Relaxed structures: In2GaSe3

Biaxial strain was applied to In2GaSe3 in the (001) plane. Positive strain is tensile. Indices refer to the conventional cell of the ordered crystal (C2/m). The atoms and the rest of the lattice relaxed, so that the only stress is the imposed one.

In2GaSe3 (C2/m), -1.5% biaxial strain in the (001) plane, relaxed in PBE+D3(BJ) (Quantum ESPRESSO):
{"group": "C2/m", "cell": {"a": 11.247, "b": 3.953, "c": 14.335, "beta": 110.3}, "sites": [["Ga", "4i", 0.125, 0, 0.3199], ["In", "4i", 0.0964, 0, 0.6518], ["In", "4i", 0.1094, 0, 0.9792], ["Se", "4i", 0.1573, 0.5, 0.2224], ["Se", "4i", 0.1597, 0.5, 0.5501], ["Se", "4i", 0.1619, 0.5, 0.876]]}

In2GaSe3 (C2/m), -3% biaxial strain in the (001) plane, relaxed in PBE+D3(BJ) (Quantum ESPRESSO):
{"group": "C2/m", "cell": {"a": 11.077, "b": 3.893, "c": 14.883, "beta": 110.12}, "sites": [["Ga", "4i", 0.1248, 0, 0.3189], ["In", "4i", 0.095, 0, 0.6493], ["In", "4i", 0.1079, 0, 0.9762], ["Se", "4i", 0.1591, 0.5, 0.2247], ["Se", "4i", 0.1614, 0.5, 0.5516], ["Se", "4i", 0.1654, 0.5, 0.878]]}

In2GaSe3 (C2/m), -4.5% biaxial strain in the (001) plane, relaxed in PBE+D3(BJ) (Quantum ESPRESSO):
{"group": "C2/m", "cell": {"a": 10.907, "b": 3.833, "c": 15.481, "beta": 109.91}, "sites": [["Ga", "4i", 0.125, 0, 0.3176], ["In", "4i", 0.0933, 0, 0.6473], ["In", "4i", 0.1069, 0, 0.9744], ["Se", "4i", 0.1614, 0.5, 0.2268], ["Se", "4i", 0.1632, 0.5, 0.5537], ["Se", "4i", 0.1682, 0.5, 0.8805]]}

In2GaSe3 (C2/m), -4.5% biaxial strain in the (001) plane, other dimensions held, relaxed in PBE+D3(BJ) (Quantum ESPRESSO):
{"group": "C2/m", "cell": {"a": 10.904, "b": 3.833, "c": 13.81, "beta": 109.59}, "sites": [["Ga", "4i", 0.1253, 0, 0.3214], ["In", "4i", 0.097, 0, 0.6513], ["In", "4i", 0.1094, 0, 0.978], ["Se", "4i", 0.1554, 0.5, 0.2184], ["Se", "4i", 0.1591, 0.5, 0.5436], ["Se", "4i", 0.1625, 0.5, 0.8698]]}
